Relaxed structures: W2STe3

The amount of Nb in W2STe3 was varied, by putting it in place of one W atom (next to 6 Te) in cells of 36 and 12 atoms. In each cell the atoms and the lattice relaxed.

W2STe3 (P-3m1), relaxed in r2SCAN+rVV10 (our DFT code):
{"group": "P-3m1", "cell": {"a": 3.438, "c": 27.666}, "sites": [["S", "2d", "1/3", "2/3", 0.0554], ["Te", "2d", "1/3", "2/3", 0.1748], ["Te", "2d", "1/3", "2/3", 0.5638], ["Te", "2d", "1/3", "2/3", 0.6968], ["W", "2d", "1/3", "2/3", 0.3697], ["W", "2d", "1/3", "2/3", 0.8923]]}

W2STe3 (P-3m1), relaxed in rVV10 (our DFT code):
{"group": "P-3m1", "cell": {"a": 3.494, "c": 27.736}, "sites": [["S", "2d", "1/3", "2/3", 0.0543], ["Te", "2d", "1/3", "2/3", 0.1751], ["Te", "2d", "1/3", "2/3", 0.5631], ["Te", "2d", "1/3", "2/3", 0.6981], ["W", "2d", "1/3", "2/3", 0.3694], ["W", "2d", "1/3", "2/3", 0.8931]]}

W2STe3 (P-3m1), relaxed in vdW-DF2 (VASP):
{"group": "P-3m1", "cell": {"a": 3.601, "c": 28.946}, "sites": [["S", "2d", "1/3", "2/3", 0.0554], ["Te", "2d", "1/3", "2/3", 0.1712], ["Te", "2d", "1/3", "2/3", 0.5662], ["Te", "2d", "1/3", "2/3", 0.6956], ["W", "2d", "1/3", "2/3", 0.3691], ["W", "2d", "1/3", "2/3", 0.8943]]}

Nb substituting for W (next to 6 Te) in W2STe3 (P-3m1), 8.33% Nb, spin-polarized, relaxed in r2SCAN+rVV10 (our DFT code):
{"group": "P31m", "cell": {"a": 5.974, "c": 27.642}, "sites": [["Nb", "1a", 0, 0, 0.3692], ["S", "1a", 0, 0, 0.0549], ["S", "2b", "1/3", "2/3", 0.0549], ["S", "3c", 0, 0.3334, 0.9449], ["Te", "1a", 0, 0, 0.1742], ["Te", "1a", 0, 0, 0.5645], ["Te", "1a", 0, 0, 0.6973], ["Te", "2b", "1/3", "2/3", 0.1741], ["Te", "2b", "1/3", "2/3", 0.5644], ["Te", "2b", "1/3", "2/3", 0.6974], ["Te", "3c", 0, 0.3333, 0.8258], ["Te", "3c", 0, 0.3383, 0.3019], ["Te", "3c", 0, 0.3384, 0.4366], ["W", "1a", 0, 0, 0.893], ["W", "2b", "1/3", "2/3", 0.3692], ["W", "2b", "1/3", "2/3", 0.893], ["W", "3c", 0, 0.3333, 0.1068], ["W", "3c", 0, 0.3337, 0.631]]}

Nb substituting for W (next to 6 Te) in W2STe3 (P-3m1), 8.33% Nb, spin-polarized, relaxed in rVV10 (our DFT code):
{"group": "P31m", "cell": {"a": 6.069, "c": 27.703}, "sites": [["Nb", "1a", 0, 0, 0.3692], ["S", "1a", 0, 0, 0.054], ["S", "2b", "1/3", "2/3", 0.054], ["S", "3c", 0, 0.3334, 0.9458], ["Te", "1a", 0, 0, 0.1748], ["Te", "1a", 0, 0, 0.5636], ["Te", "1a", 0, 0, 0.6981], ["Te", "2b", "1/3", "2/3", 0.1747], ["Te", "2b", "1/3", "2/3", 0.5634], ["Te", "2b", "1/3", "2/3", 0.6985], ["Te", "3c", 0, 0.3333, 0.8252], ["Te", "3c", 0, 0.3378, 0.301], ["Te", "3c", 0, 0.3378, 0.4375], ["W", "1a", 0, 0, 0.8935], ["W", "2b", "1/3", "2/3", 0.3693], ["W", "2b", "1/3", "2/3", 0.8935], ["W", "3c", 0, 0.3333, 0.1063], ["W", "3c", 0, 0.3345, 0.631]]}

Nb substituting for W (next to 6 Te) in W2STe3 (P-3m1), 8.33% Nb, spin-polarized, relaxed in vdW-DF2 (VASP):
{"group": "P31m", "cell": {"a": 6.253, "c": 28.894}, "sites": [["Nb", "1a", 0, 0, 0.3689], ["S", "1a", 0, 0, 0.0552], ["S", "2b", "1/3", "2/3", 0.0551], ["S", "3c", 0, 0.3333, 0.9448], ["Te", "1a", 0, 0, 0.1709], ["Te", "1a", 0, 0, 0.5663], ["Te", "1a", 0, 0, 0.696], ["Te", "2b", "1/3", "2/3", 0.1709], ["Te", "2b", "1/3", "2/3", 0.5665], ["Te", "2b", "1/3", "2/3", 0.6957], ["Te", "3c", 0, 0.3333, 0.829], ["Te", "3c", 0, 0.338, 0.3034], ["Te", "3c", 0, 0.3381, 0.4345], ["W", "1a", 0, 0, 0.8946], ["W", "2b", "1/3", "2/3", 0.3689], ["W", "2b", "1/3", "2/3", 0.8946], ["W", "3c", 0, 0.3325, 0.6312], ["W", "3c", 0, 0.3333, 0.1053]]}

Nb substituting for W (next to 6 Te) in W2STe3 (P-3m1), 25% Nb, spin-polarized, relaxed in r2SCAN+rVV10 (our DFT code):
12
Lattice="3.4604 0 0 -1.7302 2.9968 0 0 0 27.651" pbc="T T T"
S 0 1.998 1.505
W 1.73 0.999 2.934
Te 0 1.998 4.79
Te 1.73 0.999 8.296
Nb 0 1.998 10.223
Te 1.73 0.999 12.148
Te 0 1.998 15.628
W 1.73 0.999 17.461
Te 0 1.998 19.29
Te 1.73 0.999 22.831
W 0 1.998 24.684
S 1.73 0.999 26.116

Nb substituting for W (next to 6 Te) in W2STe3 (P-3m1), 25% Nb, spin-polarized, relaxed in rVV10 (our DFT code):
12
Lattice="3.5138 0 0 -1.7569 3.043 0 0 0 27.7575" pbc="T T T"
S 0 2.029 1.481
W 1.757 1.014 2.925
Te 0 2.029 4.817
Te 1.757 1.014 8.304
Nb 0 2.029 10.258
Te 1.757 1.014 12.21
Te 0 2.029 15.67
W 1.757 1.014 17.536
Te 0 2.029 19.399
Te 1.757 1.014 22.907
W 0 2.029 24.795
S 1.757 1.014 26.242

Nb substituting for W (next to 6 Te) in W2STe3 (P-3m1), 25% Nb, spin-polarized, relaxed in vdW-DF2 (VASP):
12
Lattice="3.6304 0 0 -1.8152 3.144 0 0 0 28.8446" pbc="T T T"
S 0 2.096 1.587
W 1.815 1.048 3.027
Te 0 2.096 4.918
Te 1.815 1.048 8.705
Nb 0 2.096 10.644
Te 1.815 1.048 12.58
Te 0 2.096 16.355
W 1.815 1.048 18.217
Te 0 2.096 20.077
Te 1.815 1.048 23.912
W 0 2.096 25.801
S 1.815 1.048 27.243
